Relaxed structures: BaRuO3

A uniaxial stress strained BaRuO3 along [0001]. Positive strain is tensile. The atoms and the rest of the lattice relaxed, so that the only stress is the imposed one.

BaRuO3 (R-3m), relaxed in LDA (VASP):
{"group": "R-3m", "cell": {"a": 5.634, "c": 21.319}, "sites": [["Ba", "3a", 0, 0, 0], ["Ba", "6c", 0, 0, 0.2177], ["O", "9e", 0, 0.5, 0], ["O", "18h", 0.0177, 0.5088, 0.2255], ["Ru", "3b", 0, 0, 0.5], ["Ru", "6c", 0, 0, 0.3827]]}

BaRuO3 (R-3m), relaxed in SOGGA11 (VASP):
{"group": "R-3m", "cell": {"a": 5.826, "c": 22.029}, "sites": [["Ba", "3a", 0, 0, 0], ["Ba", "6c", 0, 0, 0.2307], ["O", "9e", 0, 0.5, 0], ["O", "18h", 0.0332, 0.5166, 0.2254], ["Ru", "3b", 0, 0, 0.5], ["Ru", "6c", 0, 0, 0.3845]]}

BaRuO3 (R-3m), relaxed in HSE12s+SOC (our DFT code):
{"group": "R-3m", "cell": {"a": 5.734, "c": 21.588}, "sites": [["Ba", "3a", 0, 0, 0], ["Ba", "6c", 0, 0, 0.2202], ["O", "9e", 0, 0.5, 0], ["O", "18h", 0.0267, 0.5134, 0.2253], ["Ru", "3b", 0, 0, 0.5], ["Ru", "6c", 0, 0, 0.3841]]}

BaRuO3 (R-3m), -1.6% uniaxial strain along [0001], relaxed in r2SCAN (our DFT code):
{"group": "R-3m", "cell": {"a": 5.777, "c": 21.209}, "sites": [["Ba", "3a", 0, 0, 0], ["Ba", "6c", 0, 0, 0.2172], ["O", "9e", 0, 0.5, 0], ["O", "18h", 0.0213, 0.5106, 0.2256], ["Ru", "3b", 0, 0, 0.5], ["Ru", "6c", 0, 0, 0.3823]]}

BaRuO3 (R-3m), -1.6% uniaxial strain along [0001], relaxed in PBEsol (our DFT code):
{"group": "R-3m", "cell": {"a": 5.716, "c": 21.172}, "sites": [["Ba", "3a", 0, 0, 0], ["Ba", "6c", 0, 0, 0.2174], ["O", "9e", 0, 0.5, 0], ["O", "18h", 0.0194, 0.5097, 0.2256], ["Ru", "3b", 0, 0, 0.5], ["Ru", "6c", 0, 0, 0.3823]]}

BaRuO3 (R-3m), -1.6% uniaxial strain along [0001], relaxed in SOGGA11 (VASP):
{"group": "R-3m", "cell": {"a": 5.844, "c": 21.676}, "sites": [["Ba", "3a", 0, 0, 0], ["Ba", "6c", 0, 0, 0.2291], ["O", "9e", 0, 0.5, 0], ["O", "18h", 0.0325, 0.5162, 0.2256], ["Ru", "3b", 0, 0, 0.5], ["Ru", "6c", 0, 0, 0.3838]]}

BaRuO3 (R-3m), -1.6% uniaxial strain along [0001], relaxed in r2SCAN+SOC (our DFT code):
{"group": "R-3m", "cell": {"a": 5.778, "c": 21.21}, "sites": [["Ba", "3a", 0, 0, 0], ["Ba", "6c", 0, 0, 0.2171], ["O", "9e", 0, 0.5, 0], ["O", "18h", 0.0213, 0.5107, 0.2256], ["Ru", "3b", 0, 0, 0.5], ["Ru", "6c", 0, 0, 0.3823]]}

BaRuO3 (R-3m), -1.6% uniaxial strain along [0001], relaxed in HSE06 (our DFT code):
{"group": "R-3m", "cell": {"a": 5.765, "c": 21.016}, "sites": [["Ba", "3a", 0, 0, 0], ["Ba", "6c", 0, 0, 0.2168], ["O", "9e", 0, 0.5, 0], ["O", "18h", 0.023, 0.5115, 0.226], ["Ru", "3b", 0, 0, 0.5], ["Ru", "6c", 0, 0, 0.3823]]}

BaRuO3 (R-3m), -1.6% uniaxial strain along [0001], relaxed in HSE12s+SOC (our DFT code):
{"group": "R-3m", "cell": {"a": 5.754, "c": 21.244}, "sites": [["Ba", "3a", 0, 0, 0], ["Ba", "6c", 0, 0, 0.2189], ["O", "9e", 0, 0.5, 0], ["O", "18h", 0.0259, 0.5129, 0.2256], ["Ru", "3b", 0, 0, 0.5], ["Ru", "6c", 0, 0, 0.3837]]}

BaRuO3 (R-3m), -0.8% uniaxial strain along [0001], relaxed in r2SCAN (our DFT code):
{"group": "R-3m", "cell": {"a": 5.764, "c": 21.382}, "sites": [["Ba", "3a", 0, 0, 0], ["Ba", "6c", 0, 0, 0.2178], ["O", "9e", 0, 0.5, 0], ["O", "18h", 0.0215, 0.5108, 0.2255], ["Ru", "3b", 0, 0, 0.5], ["Ru", "6c", 0, 0, 0.3827]]}

BaRuO3 (R-3m), -0.8% uniaxial strain along [0001], relaxed in PBEsol (our DFT code):
{"group": "R-3m", "cell": {"a": 5.702, "c": 21.345}, "sites": [["Ba", "3a", 0, 0, 0], ["Ba", "6c", 0, 0, 0.2181], ["O", "9e", 0, 0.5, 0], ["O", "18h", 0.0196, 0.5098, 0.2255], ["Ru", "3b", 0, 0, 0.5], ["Ru", "6c", 0, 0, 0.3826]]}

BaRuO3 (R-3m), -0.8% uniaxial strain along [0001], relaxed in SOGGA11 (VASP):
{"group": "R-3m", "cell": {"a": 5.836, "c": 21.852}, "sites": [["Ba", "3a", 0, 0, 0], ["Ba", "6c", 0, 0, 0.23], ["O", "9e", 0, 0.5, 0], ["O", "18h", 0.0329, 0.5165, 0.2255], ["Ru", "3b", 0, 0, 0.5], ["Ru", "6c", 0, 0, 0.3841]]}

BaRuO3 (R-3m), -0.8% uniaxial strain along [0001], relaxed in r2SCAN+SOC (our DFT code):
{"group": "R-3m", "cell": {"a": 5.764, "c": 21.383}, "sites": [["Ba", "3a", 0, 0, 0], ["Ba", "6c", 0, 0, 0.2177], ["O", "9e", 0, 0.5, 0], ["O", "18h", 0.0215, 0.5108, 0.2255], ["Ru", "3b", 0, 0, 0.5], ["Ru", "6c", 0, 0, 0.3827]]}

BaRuO3 (R-3m), -0.8% uniaxial strain along [0001], relaxed in HSE06 (our DFT code):
{"group": "R-3m", "cell": {"a": 5.752, "c": 21.187}, "sites": [["Ba", "3a", 0, 0, 0], ["Ba", "6c", 0, 0, 0.2176], ["O", "9e", 0, 0.5, 0], ["O", "18h", 0.0232, 0.5116, 0.2258], ["Ru", "3b", 0, 0, 0.5], ["Ru", "6c", 0, 0, 0.3826]]}

BaRuO3 (R-3m), -0.8% uniaxial strain along [0001], relaxed in HSE12s+SOC (our DFT code):
{"group": "R-3m", "cell": {"a": 5.744, "c": 21.416}, "sites": [["Ba", "3a", 0, 0, 0], ["Ba", "6c", 0, 0, 0.2195], ["O", "9e", 0, 0.5, 0], ["O", "18h", 0.0263, 0.5131, 0.2255], ["Ru", "3b", 0, 0, 0.5], ["Ru", "6c", 0, 0, 0.3839]]}

BaRuO3 (R-3m), +0.8% uniaxial strain along [0001], relaxed in r2SCAN (our DFT code):
{"group": "R-3m", "cell": {"a": 5.739, "c": 21.727}, "sites": [["Ba", "3a", 0, 0, 0], ["Ba", "6c", 0, 0, 0.219], ["O", "9e", 0, 0.5, 0], ["O", "18h", 0.0221, 0.511, 0.2253], ["Ru", "3b", 0, 0, 0.5], ["Ru", "6c", 0, 0, 0.3833]]}

BaRuO3 (R-3m), +0.8% uniaxial strain along [0001], relaxed in PBEsol (our DFT code):
{"group": "R-3m", "cell": {"a": 5.677, "c": 21.689}, "sites": [["Ba", "3a", 0, 0, 0], ["Ba", "6c", 0, 0, 0.2195], ["O", "9e", 0, 0.5, 0], ["O", "18h", 0.0202, 0.5101, 0.2254], ["Ru", "3b", 0, 0, 0.5], ["Ru", "6c", 0, 0, 0.3833]]}

BaRuO3 (R-3m), +0.8% uniaxial strain along [0001], relaxed in SOGGA11 (VASP):
{"group": "R-3m", "cell": {"a": 5.817, "c": 22.205}, "sites": [["Ba", "3a", 0, 0, 0], ["Ba", "6c", 0, 0, 0.2314], ["O", "9e", 0, 0.5, 0], ["O", "18h", 0.0336, 0.5168, 0.2253], ["Ru", "3b", 0, 0, 0.5], ["Ru", "6c", 0, 0, 0.3848]]}

BaRuO3 (R-3m), +0.8% uniaxial strain along [0001], relaxed in r2SCAN+SOC (our DFT code):
{"group": "R-3m", "cell": {"a": 5.74, "c": 21.728}, "sites": [["Ba", "3a", 0, 0, 0], ["Ba", "6c", 0, 0, 0.219], ["O", "9e", 0, 0.5, 0], ["O", "18h", 0.0221, 0.511, 0.2253], ["Ru", "3b", 0, 0, 0.5], ["Ru", "6c", 0, 0, 0.3833]]}

BaRuO3 (R-3m), +0.8% uniaxial strain along [0001], relaxed in HSE06 (our DFT code):
{"group": "R-3m", "cell": {"a": 5.728, "c": 21.529}, "sites": [["Ba", "3a", 0, 0, 0], ["Ba", "6c", 0, 0, 0.219], ["O", "9e", 0, 0.5, 0], ["O", "18h", 0.0238, 0.5119, 0.2256], ["Ru", "3b", 0, 0, 0.5], ["Ru", "6c", 0, 0, 0.3834]]}

BaRuO3 (R-3m), +0.8% uniaxial strain along [0001], relaxed in HSE12s+SOC (our DFT code):
{"group": "R-3m", "cell": {"a": 5.724, "c": 21.762}, "sites": [["Ba", "3a", 0, 0, 0], ["Ba", "6c", 0, 0, 0.2209], ["O", "9e", 0, 0.5, 0], ["O", "18h", 0.0271, 0.5136, 0.2252], ["Ru", "3b", 0, 0, 0.5], ["Ru", "6c", 0, 0, 0.3844]]}

BaRuO3 (R-3m), +1.6% uniaxial strain along [0001], relaxed in r2SCAN (our DFT code):
{"group": "R-3m", "cell": {"a": 5.727, "c": 21.899}, "sites": [["Ba", "3a", 0, 0, 0], ["Ba", "6c", 0, 0, 0.2197], ["O", "9e", 0, 0.5, 0], ["O", "18h", 0.0224, 0.5112, 0.2252], ["Ru", "3b", 0, 0, 0.5], ["Ru", "6c", 0, 0, 0.3836]]}

BaRuO3 (R-3m), +1.6% uniaxial strain along [0001], relaxed in PBEsol (our DFT code):
{"group": "R-3m", "cell": {"a": 5.665, "c": 21.861}, "sites": [["Ba", "3a", 0, 0, 0], ["Ba", "6c", 0, 0, 0.2202], ["O", "9e", 0, 0.5, 0], ["O", "18h", 0.0206, 0.5103, 0.2253], ["Ru", "3b", 0, 0, 0.5], ["Ru", "6c", 0, 0, 0.3836]]}

BaRuO3 (R-3m), +1.6% uniaxial strain along [0001], relaxed in LDA (VASP):
{"group": "R-3m", "cell": {"a": 5.609, "c": 21.658}, "sites": [["Ba", "3a", 0, 0, 0], ["Ba", "6c", 0, 0, 0.2189], ["O", "9e", 0, 0.5, 0], ["O", "18h", 0.0183, 0.5091, 0.2253], ["Ru", "3b", 0, 0, 0.5], ["Ru", "6c", 0, 0, 0.3833]]}

BaRuO3 (R-3m), +1.6% uniaxial strain along [0001], relaxed in SOGGA11 (VASP):
{"group": "R-3m", "cell": {"a": 5.809, "c": 22.381}, "sites": [["Ba", "3a", 0, 0, 0], ["Ba", "6c", 0, 0, 0.2321], ["O", "9e", 0, 0.5, 0], ["O", "18h", 0.034, 0.517, 0.2252], ["Ru", "3b", 0, 0, 0.5], ["Ru", "6c", 0, 0, 0.3851]]}

BaRuO3 (R-3m), +1.6% uniaxial strain along [0001], relaxed in r2SCAN+SOC (our DFT code):
{"group": "R-3m", "cell": {"a": 5.728, "c": 21.9}, "sites": [["Ba", "3a", 0, 0, 0], ["Ba", "6c", 0, 0, 0.2196], ["O", "9e", 0, 0.5, 0], ["O", "18h", 0.0224, 0.5112, 0.2252], ["Ru", "3b", 0, 0, 0.5], ["Ru", "6c", 0, 0, 0.3836]]}

BaRuO3 (R-3m), +1.6% uniaxial strain along [0001], relaxed in HSE06 (our DFT code):
{"group": "R-3m", "cell": {"a": 5.717, "c": 21.7}, "sites": [["Ba", "3a", 0, 0, 0], ["Ba", "6c", 0, 0, 0.2198], ["O", "9e", 0, 0.5, 0], ["O", "18h", 0.0241, 0.5121, 0.2254], ["Ru", "3b", 0, 0, 0.5], ["Ru", "6c", 0, 0, 0.3837]]}

BaRuO3 (R-3m), +1.6% uniaxial strain along [0001], relaxed in HSE12s+SOC (our DFT code):
{"group": "R-3m", "cell": {"a": 5.714, "c": 21.935}, "sites": [["Ba", "3a", 0, 0, 0], ["Ba", "6c", 0, 0, 0.2215], ["O", "9e", 0, 0.5, 0], ["O", "18h", 0.0276, 0.5138, 0.2251], ["Ru", "3b", 0, 0, 0.5], ["Ru", "6c", 0, 0, 0.3846]]}

BaRuO3 (R-3m), +1.6% uniaxial strain along [0001], other dimensions held, relaxed in r2SCAN (our DFT code):
{"group": "R-3m", "cell": {"a": 5.751, "c": 21.899}, "sites": [["Ba", "3a", 0, 0, 0], ["Ba", "6c", 0, 0, 0.2198], ["O", "9e", 0, 0.5, 0], ["O", "18h", 0.0235, 0.5118, 0.2253], ["Ru", "3b", 0, 0, 0.5], ["Ru", "6c", 0, 0, 0.3835]]}

BaRuO3 (R-3m), +1.6% uniaxial strain along [0001], other dimensions held, relaxed in PBEsol (our DFT code):
{"group": "R-3m", "cell": {"a": 5.689, "c": 21.861}, "sites": [["Ba", "3a", 0, 0, 0], ["Ba", "6c", 0, 0, 0.2204], ["O", "9e", 0, 0.5, 0], ["O", "18h", 0.0218, 0.5109, 0.2253], ["Ru", "3b", 0, 0, 0.5], ["Ru", "6c", 0, 0, 0.3835]]}

BaRuO3 (R-3m), +1.6% uniaxial strain along [0001], other dimensions held, relaxed in SOGGA11 (VASP):
{"group": "R-3m", "cell": {"a": 5.826, "c": 22.381}, "sites": [["Ba", "3a", 0, 0, 0], ["Ba", "6c", 0, 0, 0.2324], ["O", "9e", 0, 0.5, 0], ["O", "18h", 0.0349, 0.5174, 0.2251], ["Ru", "3b", 0, 0, 0.5], ["Ru", "6c", 0, 0, 0.3852]]}

BaRuO3 (R-3m), +1.6% uniaxial strain along [0001], other dimensions held, relaxed in r2SCAN+SOC (our DFT code):
{"group": "R-3m", "cell": {"a": 5.752, "c": 21.9}, "sites": [["Ba", "3a", 0, 0, 0], ["Ba", "6c", 0, 0, 0.2198], ["O", "9e", 0, 0.5, 0], ["O", "18h", 0.0235, 0.5118, 0.2253], ["Ru", "3b", 0, 0, 0.5], ["Ru", "6c", 0, 0, 0.3835]]}

BaRuO3 (R-3m), +1.6% uniaxial strain along [0001], other dimensions held, relaxed in HSE06 (our DFT code):
{"group": "R-3m", "cell": {"a": 5.74, "c": 21.7}, "sites": [["Ba", "3a", 0, 0, 0], ["Ba", "6c", 0, 0, 0.22], ["O", "9e", 0, 0.5, 0], ["O", "18h", 0.0252, 0.5126, 0.2254], ["Ru", "3b", 0, 0, 0.5], ["Ru", "6c", 0, 0, 0.3837]]}

BaRuO3 (R-3m), +1.6% uniaxial strain along [0001], other dimensions held, relaxed in HSE12s+SOC (our DFT code):
{"group": "R-3m", "cell": {"a": 5.734, "c": 21.935}, "sites": [["Ba", "3a", 0, 0, 0], ["Ba", "6c", 0, 0, 0.2217], ["O", "9e", 0, 0.5, 0], ["O", "18h", 0.0286, 0.5143, 0.2252], ["Ru", "3b", 0, 0, 0.5], ["Ru", "6c", 0, 0, 0.3845]]}
